Relaxed structures: Se

The crystal structure of Se at 4.5 GPa was changed from C2/m to R-3m or P3221. The composition was held, and the atoms and the lattice relaxed at 4.5 GPa within each structure's symmetry.

Se (C2/m), at 4.5 GPa, relaxed in PBEsol (VASP):
{"group": "C2/m", "cell": {"a": 6.488, "b": 3.697, "c": 5.153, "beta": 90.58}, "sites": [["Se", "2a", 0, 0, 0], ["Se", "4i", 0.1861, 0.5, 0.6624]]}

Se (C2/m), at 4.5 GPa, relaxed in PBE+D3(BJ) (GPAW):
{"group": "C2/m", "cell": {"a": 6.507, "b": 3.711, "c": 5.133, "beta": 90.65}, "sites": [["Se", "2a", 0, 0, 0], ["Se", "4i", 0.1858, 0.5, 0.6627]]}

Se (Pm-3m), at 4.5 GPa, relaxed in PBEsol (VASP):
{"group": "Pm-3m", "cell": {"a": 2.741}, "sites": [["Se", "1b", 0.5, 0.5, 0.5]]}

Se (Pm-3m), at 4.5 GPa, relaxed in PBE+D3(BJ) (GPAW):
{"group": "Pm-3m", "cell": {"a": 2.743}, "sites": [["Se", "1b", 0.5, 0.5, 0.5]]}

Se (P3221), at 4.5 GPa, relaxed in PBEsol (VASP):
{"group": "P3_221", "cell": {"a": 3.794, "c": 5.157}, "sites": [["Se", "3a", 0, 0.2693, "1/3"]]}
